Relaxed structures: Ga5As3Sb2

One point defect at a time was put into Ga5As3Sb2: As vacancy (site 1 of 3); Ga-on-Sb antisite (site 2 of 2). The perfect cell has 30 atoms. Its lattice was held, and the atoms relaxed.

Ga5As3Sb2 (Cm), relaxed in r2SCAN (VASP):
{"group": "Cm", "cell": {"a": 13.709, "b": 4.144, "c": 10.147, "beta": 119.52}, "sites": [["As", "2a", 0.2055, 0, 0.5619], ["As", "2a", 0.2937, 0.5, 0.9375], ["As", "2a", 0.4987, 0.5, 0.7502], ["Ga", "2a", 0.1139, 0.5, 0.418], ["Ga", "2a", 0.1957, 0, 0.7991], ["Ga", "2a", 0.3016, 0.5, 0.1843], ["Ga", "2a", 0.4005, 0, 0.6119], ["Ga", "2a", 0.4888, 0.5, 0.9862], ["Sb", "2a", 0.0983, 0.5, 0.1479], ["Sb", "2a", 0.4034, 0, 0.3529]]}

A neutral As vacancy (site 1 of 3) in Ga5As3Sb2 (Cm), 30-atom cell, relaxed in r2SCAN (VASP):
29
Lattice="-6.8544 -6.2161 0.0058 -6.8544 6.2161 0.0058 4.9925 0 -8.8334" pbc="T T T"
Sb -1.214 -4.188 -7.491
Sb -1.214 0.044 -7.491
Sb -1.264 4.144 -7.526
Ga 1.415 0.047 -7.19
Ga -5.439 2.025 -7.184
Ga -5.493 -2.072 -7.147
Sb -5.003 4.144 -5.72
Sb -4.767 -4.094 -5.641
Sb -4.767 -0.05 -5.641
Ga -2.424 4.144 -5.147
Ga -2.126 -4.007 -4.966
Ga -2.126 -0.137 -4.966
As -8.668 -0.029 -3.874
As -1.814 2.101 -3.879
Ga -6.96 4.144 -3.839
Ga -6.241 -4.17 -3.42
Ga -6.241 0.026 -3.42
As 1.125 -0.122 -2.347
As -5.73 2.194 -2.341
As -5.659 -2.072 -2.184
Ga -3.239 2.149 -1.854
Ga -10.093 -0.077 -1.848
Ga -3.379 -2.072 -1.37
As -2.499 0.071 -0.584
As -9.354 2.001 -0.578
As -9.38 -2.072 -0.517
Ga -0.042 -0.012 -0.192
Ga -6.897 2.084 -0.186
Ga -6.925 -2.072 -0.046

A neutral As vacancy (site 1 of 3) in Ga5As3Sb2 (Cm), 30-atom cell, relaxed in PBE (VASP):
29
Lattice="-6.9494 -6.3031 0.0051 -6.9494 6.3031 0.0051 5.0608 0 -8.9553" pbc="T T T"
Sb -1.236 -4.245 -7.594
Sb -1.236 0.043 -7.594
Sb -1.284 4.202 -7.632
Ga 1.429 0.044 -7.287
Ga -5.52 2.057 -7.282
Ga -5.575 -2.101 -7.242
Sb -5.071 4.202 -5.799
Sb -4.838 -4.153 -5.725
Sb -4.838 -0.049 -5.725
Ga -2.458 4.202 -5.221
Ga -2.163 -4.052 -5.036
Ga -2.163 -0.15 -5.036
As -8.79 -0.025 -3.933
As -1.84 2.126 -3.939
Ga -7.048 4.202 -3.887
Ga -6.326 -4.231 -3.473
Ga -6.326 0.029 -3.473
As 1.144 -0.127 -2.385
As -5.806 2.228 -2.38
As -5.742 -2.101 -2.218
Ga -10.229 -0.08 -1.874
Ga -3.28 2.181 -1.879
Ga -3.429 -2.101 -1.381
As -2.531 0.075 -0.583
As -9.481 2.026 -0.578
As -9.509 -2.101 -0.52
Ga -0.037 -0.012 -0.196
Ga -6.986 2.113 -0.191
Ga -7.014 -2.101 -0.046

A neutral Ga-on-Sb antisite (site 2 of 2) in Ga5As3Sb2 (Cm), 30-atom cell, relaxed in r2SCAN (VASP):
30
Lattice="-6.8544 -6.2161 0.0058 -6.8544 6.2161 0.0058 4.9925 0 -8.8334" pbc="T T T"
Ga -1.243 -4.144 -7.471
Sb -1.257 -0.058 -7.526
Sb -1.257 4.202 -7.526
Ga -5.499 -2.068 -7.195
Ga 1.355 -0.004 -7.201
Ga -5.662 2.072 -7.214
Sb -4.899 -4.144 -5.723
Sb -4.953 0.026 -5.717
Sb -4.953 4.118 -5.717
Ga -2.27 -4.144 -5.251
Ga -2.375 -0.003 -5.126
Ga -2.375 4.147 -5.126
As -1.863 -2.089 -3.873
As -8.718 0.017 -3.867
As -1.843 2.072 -3.867
Ga -6.252 -4.144 -3.439
Ga -6.29 -0.014 -3.422
Ga -6.29 4.158 -3.422
As -5.626 -2.083 -2.188
As 1.229 0.011 -2.194
As -5.639 2.072 -2.203
Ga -3.167 -2.085 -1.77
Ga -10.021 0.013 -1.764
Ga -3.18 2.072 -1.763
As -2.511 0.001 -0.55
As -9.366 -2.073 -0.545
As -9.387 2.072 -0.513
Ga -6.931 -6.038 -0.087
Ga -6.931 -2.25 -0.087
Ga -6.95 2.072 -0.113

A neutral Ga-on-Sb antisite (site 2 of 2) in Ga5As3Sb2 (Cm), 30-atom cell, relaxed in PBE (VASP):
30
Lattice="-6.9494 -6.3031 0.0051 -6.9494 6.3031 0.0051 5.0608 0 -8.9553" pbc="T T T"
Ga -1.264 -4.202 -7.579
Sb -1.276 -0.057 -7.632
Sb -1.276 4.259 -7.632
Ga -5.581 -2.099 -7.289
Ga 1.368 -0.002 -7.294
Ga -5.737 2.101 -7.31
Sb -4.965 -4.202 -5.802
Sb -5.022 0.026 -5.799
Sb -5.022 4.176 -5.799
Ga -2.301 -4.202 -5.32
Ga -2.409 -0.001 -5.203
Ga -2.409 4.203 -5.203
As -1.889 -2.116 -3.93
As -8.839 0.015 -3.925
As -1.87 2.101 -3.923
Ga -6.338 -4.202 -3.487
Ga -6.376 -0.016 -3.473
Ga -6.376 4.218 -3.473
As -5.704 -2.112 -2.22
As 1.245 0.011 -2.225
As -5.717 2.101 -2.236
Ga -3.21 -2.112 -1.794
Ga -10.16 0.011 -1.789
Ga -3.223 2.101 -1.786
As -2.547 0 -0.554
As -9.497 -2.101 -0.548
As -9.518 2.101 -0.52
Ga -7.027 -6.127 -0.086
Ga -7.027 -2.277 -0.086
Ga -7.045 2.101 -0.114
